Relaxed structures: HfZr2TiN2

Films of HfZr2TiN2 with (010) faces were cut to different thicknesses. Each has the bulk's composition, and bare surfaces. Indices refer to the conventional cell of the ordered crystal (Amm2). The in-plane lattice was held at the bulk's, and all atoms relaxed.

HfZr2TiN2 (Amm2), relaxed in PBEsol (VASP):
{"group": "Amm2", "cell": {"a": 3.197, "b": 7.618, "c": 7.215}, "sites": [["Hf", "2b", 0.5, 0, 0.7983], ["N", "2a", 0, 0, 0.0119], ["N", "2b", 0.5, 0, 0.4922], ["Ti", "2b", 0.5, 0, 0.2009], ["Zr", "4d", 0, 0.2059, 0.4983]]}

The (010) surface of HfZr2TiN2 (Amm2), 3.8 Å film, relaxed in PBEsol (VASP):
6
Lattice="7.2151 0 0 0 3.1973 0 0 0 16.137" pbc="T T F"
Zr 0.048 0 6.64
N 3.519 0 8.069
N 0.044 1.599 8.069
Ti 2.169 1.599 8.069
Hf 4.996 1.599 8.069
Zr 0.048 0 9.497

The (010) surface of HfZr2TiN2 (Amm2), 7.6 Å film, relaxed in PBEsol (VASP):
12
Lattice="7.2151 0 0 0 3.1973 0 0 0 19.9466" pbc="T T F"
Zr 0.094 0 6.689
N 3.516 0 7.966
Hf 5.023 1.599 7.957
N 0.041 1.599 8.147
Ti 2.161 1.599 8.095
Zr 7.201 0 9.663
Zr 3.594 0 10.283
N 3.649 1.599 11.8
Ti 5.769 1.599 11.852
N 7.124 0 11.981
Hf 1.416 1.599 11.989
Zr 3.702 0 13.258

The (010) surface of HfZr2TiN2 (Amm2), 11.4 Å film, relaxed in PBEsol (VASP):
18
Lattice="7.2151 0 0 0 3.1973 0 0 0 23.7562" pbc="T T F"
Zr 0.117 0 6.662
Hf 4.999 1.599 7.926
N 3.486 0 7.983
N 0.019 1.599 8.117
Ti 2.153 1.599 8.205
Zr 7.152 0 9.641
Zr 3.678 0 10.309
N 7.167 0 11.878
Hf 1.477 1.599 11.878
N 3.699 1.599 11.878
Ti 5.777 1.599 11.878
Zr 3.678 0 13.447
Zr 7.152 0 14.115
N 0.019 1.599 15.639
Ti 2.153 1.599 15.552
N 3.486 0 15.773
Hf 4.999 1.599 15.83
Zr 0.117 0 17.094

The (010) surface of HfZr2TiN2 (Amm2), 15.2 Å film, relaxed in PBEsol (VASP):
24
Lattice="7.2151 0 0 0 3.1973 0 0 0 27.5659" pbc="T T F"
Zr 0.118 0 6.667
Hf 4.971 1.599 7.888
N 3.453 0 7.979
N 7.203 1.599 8.119
Ti 2.129 1.599 8.246
Zr 7.104 0 9.645
Zr 3.718 0 10.306
Hf 1.487 1.599 11.837
N 7.174 0 11.881
N 3.707 1.599 11.872
Ti 5.794 1.599 11.957
Zr 3.649 0 13.44
Zr 0.041 0 14.125
Ti 2.187 1.599 15.609
N 3.566 0 15.684
N 0.099 1.599 15.693
Hf 5.094 1.599 15.728
Zr 0.11 0 17.26
Zr 3.497 0 17.92
Ti 5.737 1.599 19.319
N 3.595 1.599 19.447
N 7.06 0 19.586
Hf 1.363 1.599 19.678
Zr 3.725 0 20.899
